Relaxed structures: PbS

In PbS, every Pb atom was replaced by Sr or Ba. Each began in the structure of PbS, and the atoms and the lattice relaxed within its symmetry.

BaS (Fm-3m), held on the lattice of PbS, relaxed in PBEsol (VASP):
{"group": "Fm-3m", "cell": {"a": 5.901}, "sites": [["Ba", "4a", 0, 0, 0], ["S", "4b", 0, 0, 0.5]]}
